Relaxed structures: Ba2CaOsO6

Hydrostatic pressure was applied to Ba2CaOsO6. The atoms and the lattice relaxed at each pressure.

Ba2CaOsO6 (Fm-3m), at 3 GPa, spin-polarized, relaxed in PBE (VASP):
{"group": "Fm-3m", "cell": {"a": 8.37}, "sites": [["Ba", "8c", 0.25, 0.25, 0.25], ["Ca", "4b", 0, 0, 0.5], ["O", "24e", 0, 0, 0.2311], ["Os", "4a", 0, 0, 0]]}

Ba2CaOsO6 (Fm-3m), at 6 GPa, spin-polarized, relaxed in PBE (VASP):
{"group": "Fm-3m", "cell": {"a": 8.307}, "sites": [["Ba", "8c", 0.25, 0.25, 0.25], ["Ca", "4b", 0, 0, 0.5], ["O", "24e", 0, 0, 0.2319], ["Os", "4a", 0, 0, 0]]}

Ba2CaOsO6 (Fm-3m), at 12 GPa, spin-polarized, relaxed in PBE (VASP):
{"group": "Fm-3m", "cell": {"a": 8.199}, "sites": [["Ba", "8c", 0.25, 0.25, 0.25], ["Ca", "4b", 0, 0, 0.5], ["O", "24e", 0, 0, 0.2333], ["Os", "4a", 0, 0, 0]]}
